Relaxed structures: HfGe

In HfGe, every Hf atom was replaced by Ti, Y or Ta. Each began in the structure of HfGe, and the atoms and the lattice relaxed within its symmetry.

HfGe (Cmcm), relaxed in MS-B86bl (VASP):
{"group": "Cmcm", "cell": {"a": 3.729, "b": 9.992, "c": 3.845}, "sites": [["Ge", "4c", 0, 0.4118, 0.75], ["Hf", "4c", 0, 0.1434, 0.75]]}

TiGe (Cmcm), relaxed in MS-B86bl (VASP):
{"group": "Cmcm", "cell": {"a": 3.591, "b": 9.61, "c": 3.721}, "sites": [["Ge", "4c", 0, 0.4076, 0.75], ["Ti", "4c", 0, 0.14, 0.75]]}

YGe (Cmcm), relaxed in MS-B86bl (VASP):
{"group": "Cmcm", "cell": {"a": 4.297, "b": 10.751, "c": 3.936}, "sites": [["Ge", "4c", 0, 0.417, 0.25], ["Y", "4c", 0, 0.1391, 0.25]]}

TaGe (Cmcm), unstable to distortion according to a learned potential, relaxed in r2SCAN (our DFT code):
{"group": "Cmcm", "cell": {"a": 3.335, "b": 9.341, "c": 4.294}, "sites": [["Ge", "4c", 0, 0.4101, 0.75], ["Ta", "4c", 0, 0.1319, 0.75]]}

TaGe (Cmcm), unstable to distortion according to a learned potential, relaxed in PBEsol (our DFT code):
{"group": "Cmcm", "cell": {"a": 3.272, "b": 9.355, "c": 4.294}, "sites": [["Ge", "4c", 0, 0.4109, 0.75], ["Ta", "4c", 0, 0.1347, 0.75]]}

TaGe (Cmcm), unstable to distortion according to a learned potential, relaxed in MS-B86bl (VASP):
{"group": "Cmcm", "cell": {"a": 3.266, "b": 9.397, "c": 4.303}, "sites": [["Ge", "4c", 0, 0.411, 0.75], ["Ta", "4c", 0, 0.135, 0.75]]}

TaGe (Cmcm), held on the lattice of HfGe, relaxed in r2SCAN (our DFT code):
{"group": "Cmcm", "cell": {"a": 3.753, "b": 10.017, "c": 3.854}, "sites": [["Ge", "4c", 0, 0.3988, 0.75], ["Ta", "4c", 0, 0.1285, 0.75]]}

TaGe (Cmcm), held on the lattice of HfGe, relaxed in PBEsol (our DFT code):
{"group": "Cmcm", "cell": {"a": 3.718, "b": 9.963, "c": 3.837}, "sites": [["Ge", "4c", 0, 0.4015, 0.75], ["Ta", "4c", 0, 0.1319, 0.75]]}

TaGe (Cmcm), held on the lattice of HfGe, relaxed in MS-B86bl (VASP):
{"group": "Cmcm", "cell": {"a": 3.73, "b": 9.992, "c": 3.845}, "sites": [["Ge", "4c", 0, 0.403, 0.75], ["Ta", "4c", 0, 0.1327, 0.75]]}
